Relaxed structures: BAl3As4

In BAl3As4, every Al atom was replaced by In or Sb. Each began in the structure of BAl3As4, and the atoms and the lattice relaxed within its symmetry.

BIn3As4 (Amm2), relaxed in PBEsol (VASP):
{"group": "Amm2", "cell": {"a": 4.064, "b": 8.168, "c": 11.659}, "sites": [["As", "2b", 0.5, 0, 0.125], ["As", "2b", 0.5, 0, 0.6517], ["As", "4d", 0, 0.2147, 0.8583], ["B", "2a", 0, 0, 0.7543], ["In", "2a", 0, 0, 0.2543], ["In", "4e", 0.5, 0.2468, 0.499]]}

BSb3As4 (Amm2), held on the lattice of BAl3As4, relaxed in PBEsol (VASP):
{"group": "Amm2", "cell": {"a": 3.845, "b": 7.747, "c": 11.014}, "sites": [["As", "2b", 0.5, 0, 0.11], ["As", "2b", 0.5, 0, 0.6934], ["As", "4d", 0, 0.1708, 0.858], ["B", "2a", 0, 0, 0.7149], ["Sb", "2a", 0, 0, 0.2738], ["Sb", "4e", 0.5, 0.1947, 0.4959]]}
